Relaxed structures: YLuN2

Hydrostatic pressure was applied to YLuN2. The atoms and the lattice relaxed at each pressure.

YLuN2 (P-3m1), relaxed in optB88-vdW (VASP):
{"group": "P-3m1", "cell": {"a": 3.411, "c": 16.712}, "sites": [["Lu", "1a", 0, 0, 0], ["Lu", "2d", "1/3", "2/3", 0.163], ["N", "2c", 0, 0, 0.2444], ["N", "2d", "1/3", "2/3", 0.4148], ["N", "2d", "1/3", "2/3", 0.9185], ["Y", "1b", 0, 0, 0.5], ["Y", "2d", "1/3", "2/3", 0.6703]]}

YLuN2 (P-3m1), relaxed in rSCAN (GPAW):
{"group": "P-3m1", "cell": {"a": 3.401, "c": 16.668}, "sites": [["Lu", "1a", 0, 0, 0], ["Lu", "2d", "1/3", "2/3", 0.163], ["N", "2c", 0, 0, 0.2445], ["N", "2d", "1/3", "2/3", 0.4148], ["N", "2d", "1/3", "2/3", 0.9185], ["Y", "1b", 0, 0, 0.5], ["Y", "2d", "1/3", "2/3", 0.6703]]}

YLuN2 (P-3m1), at 4 GPa, relaxed in r2SCAN (VASP):
{"group": "P-3m1", "cell": {"a": 3.387, "c": 16.594}, "sites": [["Lu", "1a", 0, 0, 0], ["Lu", "2d", "1/3", "2/3", 0.1629], ["N", "2c", 0, 0, 0.2443], ["N", "2d", "1/3", "2/3", 0.4148], ["N", "2d", "1/3", "2/3", 0.9186], ["Y", "1b", 0, 0, 0.5], ["Y", "2d", "1/3", "2/3", 0.6704]]}

YLuN2 (P-3m1), at 4 GPa, relaxed in PBEsol (GPAW):
{"group": "P-3m1", "cell": {"a": 3.354, "c": 16.434}, "sites": [["Lu", "1a", 0, 0, 0], ["Lu", "2d", "1/3", "2/3", 0.163], ["N", "2c", 0, 0, 0.2442], ["N", "2d", "1/3", "2/3", 0.4148], ["N", "2d", "1/3", "2/3", 0.9186], ["Y", "1b", 0, 0, 0.5], ["Y", "2d", "1/3", "2/3", 0.6704]]}

YLuN2 (P-3m1), at 4 GPa, relaxed in optB88-vdW (VASP):
{"group": "P-3m1", "cell": {"a": 3.385, "c": 16.589}, "sites": [["Lu", "1a", 0, 0, 0], ["Lu", "2d", "1/3", "2/3", 0.163], ["N", "2c", 0, 0, 0.2443], ["N", "2d", "1/3", "2/3", 0.4148], ["N", "2d", "1/3", "2/3", 0.9185], ["Y", "1b", 0, 0, 0.5], ["Y", "2d", "1/3", "2/3", 0.6704]]}

YLuN2 (P-3m1), at 4 GPa, relaxed in MS1 (VASP):
{"group": "P-3m1", "cell": {"a": 3.386, "c": 16.592}, "sites": [["Lu", "1a", 0, 0, 0], ["Lu", "2d", "1/3", "2/3", 0.1632], ["N", "2c", 0, 0, 0.2446], ["N", "2d", "1/3", "2/3", 0.4148], ["N", "2d", "1/3", "2/3", 0.9184], ["Y", "1b", 0, 0, 0.5], ["Y", "2d", "1/3", "2/3", 0.6703]]}

YLuN2 (P-3m1), at 8 GPa, relaxed in r2SCAN (VASP):
{"group": "P-3m1", "cell": {"a": 3.364, "c": 16.485}, "sites": [["Lu", "1a", 0, 0, 0], ["Lu", "2d", "1/3", "2/3", 0.1629], ["N", "2c", 0, 0, 0.2442], ["N", "2d", "1/3", "2/3", 0.4148], ["N", "2d", "1/3", "2/3", 0.9186], ["Y", "1b", 0, 0, 0.5], ["Y", "2d", "1/3", "2/3", 0.6705]]}

YLuN2 (P-3m1), at 8 GPa, relaxed in PBEsol (GPAW):
{"group": "P-3m1", "cell": {"a": 3.332, "c": 16.327}, "sites": [["Lu", "1a", 0, 0, 0], ["Lu", "2d", "1/3", "2/3", 0.1629], ["N", "2c", 0, 0, 0.2441], ["N", "2d", "1/3", "2/3", 0.4147], ["N", "2d", "1/3", "2/3", 0.9186], ["Y", "1b", 0, 0, 0.5], ["Y", "2d", "1/3", "2/3", 0.6704]]}

YLuN2 (P-3m1), at 8 GPa, relaxed in optB88-vdW (VASP):
{"group": "P-3m1", "cell": {"a": 3.362, "c": 16.477}, "sites": [["Lu", "1a", 0, 0, 0], ["Lu", "2d", "1/3", "2/3", 0.1629], ["N", "2c", 0, 0, 0.2442], ["N", "2d", "1/3", "2/3", 0.4148], ["N", "2d", "1/3", "2/3", 0.9186], ["Y", "1b", 0, 0, 0.5], ["Y", "2d", "1/3", "2/3", 0.6704]]}

YLuN2 (P-3m1), at 8 GPa, relaxed in MS1 (VASP):
{"group": "P-3m1", "cell": {"a": 3.363, "c": 16.494}, "sites": [["Lu", "1a", 0, 0, 0], ["Lu", "2d", "1/3", "2/3", 0.1631], ["N", "2c", 0, 0, 0.2445], ["N", "2d", "1/3", "2/3", 0.4148], ["N", "2d", "1/3", "2/3", 0.9185], ["Y", "1b", 0, 0, 0.5], ["Y", "2d", "1/3", "2/3", 0.6704]]}

YLuN2 (P-3m1), at 12 GPa, relaxed in r2SCAN (VASP):
{"group": "P-3m1", "cell": {"a": 3.343, "c": 16.387}, "sites": [["Lu", "1a", 0, 0, 0], ["Lu", "2d", "1/3", "2/3", 0.1629], ["N", "2c", 0, 0, 0.2442], ["N", "2d", "1/3", "2/3", 0.4147], ["N", "2d", "1/3", "2/3", 0.9186], ["Y", "1b", 0, 0, 0.5], ["Y", "2d", "1/3", "2/3", 0.6705]]}

YLuN2 (P-3m1), at 12 GPa, relaxed in PBEsol (GPAW):
{"group": "P-3m1", "cell": {"a": 3.311, "c": 16.228}, "sites": [["Lu", "1a", 0, 0, 0], ["Lu", "2d", "1/3", "2/3", 0.1629], ["N", "2c", 0, 0, 0.2439], ["N", "2d", "1/3", "2/3", 0.4147], ["N", "2d", "1/3", "2/3", 0.9187], ["Y", "1b", 0, 0, 0.5], ["Y", "2d", "1/3", "2/3", 0.6705]]}

YLuN2 (P-3m1), at 12 GPa, relaxed in optB88-vdW (VASP):
{"group": "P-3m1", "cell": {"a": 3.341, "c": 16.375}, "sites": [["Lu", "1a", 0, 0, 0], ["Lu", "2d", "1/3", "2/3", 0.1629], ["N", "2c", 0, 0, 0.2441], ["N", "2d", "1/3", "2/3", 0.4147], ["N", "2d", "1/3", "2/3", 0.9186], ["Y", "1b", 0, 0, 0.5], ["Y", "2d", "1/3", "2/3", 0.6705]]}

YLuN2 (P-3m1), at 16 GPa, relaxed in r2SCAN (VASP):
{"group": "P-3m1", "cell": {"a": 3.323, "c": 16.298}, "sites": [["Lu", "1a", 0, 0, 0], ["Lu", "2d", "1/3", "2/3", 0.1628], ["N", "2c", 0, 0, 0.2441], ["N", "2d", "1/3", "2/3", 0.4147], ["N", "2d", "1/3", "2/3", 0.9186], ["Y", "1b", 0, 0, 0.5], ["Y", "2d", "1/3", "2/3", 0.6705]]}

YLuN2 (P-3m1), at 16 GPa, relaxed in PBEsol (GPAW):
{"group": "P-3m1", "cell": {"a": 3.292, "c": 16.137}, "sites": [["Lu", "1a", 0, 0, 0], ["Lu", "2d", "1/3", "2/3", 0.1628], ["N", "2c", 0, 0, 0.2438], ["N", "2d", "1/3", "2/3", 0.4146], ["N", "2d", "1/3", "2/3", 0.9187], ["Y", "1b", 0, 0, 0.5], ["Y", "2d", "1/3", "2/3", 0.6706]]}

YLuN2 (P-3m1), at 16 GPa, relaxed in optB88-vdW (VASP):
{"group": "P-3m1", "cell": {"a": 3.322, "c": 16.279}, "sites": [["Lu", "1a", 0, 0, 0], ["Lu", "2d", "1/3", "2/3", 0.1628], ["N", "2c", 0, 0, 0.244], ["N", "2d", "1/3", "2/3", 0.4147], ["N", "2d", "1/3", "2/3", 0.9186], ["Y", "1b", 0, 0, 0.5], ["Y", "2d", "1/3", "2/3", 0.6705]]}

YLuN2 (P-3m1), at 16 GPa, relaxed in rSCAN (GPAW):
{"group": "P-3m1", "cell": {"a": 3.315, "c": 16.252}, "sites": [["Lu", "1a", 0, 0, 0], ["Lu", "2d", "1/3", "2/3", 0.1628], ["N", "2c", 0, 0, 0.2441], ["N", "2d", "1/3", "2/3", 0.4147], ["N", "2d", "1/3", "2/3", 0.9186], ["Y", "1b", 0, 0, 0.5], ["Y", "2d", "1/3", "2/3", 0.6705]]}

YLuN2 (P-3m1), at 16 GPa, relaxed in MS1 (VASP):
{"group": "P-3m1", "cell": {"a": 3.325, "c": 16.287}, "sites": [["Lu", "1a", 0, 0, 0], ["Lu", "2d", "1/3", "2/3", 0.1622], ["N", "2c", 0, 0, 0.2437], ["N", "2d", "1/3", "2/3", 0.4146], ["N", "2d", "1/3", "2/3", 0.919], ["Y", "1b", 0, 0, 0.5], ["Y", "2d", "1/3", "2/3", 0.6709]]}
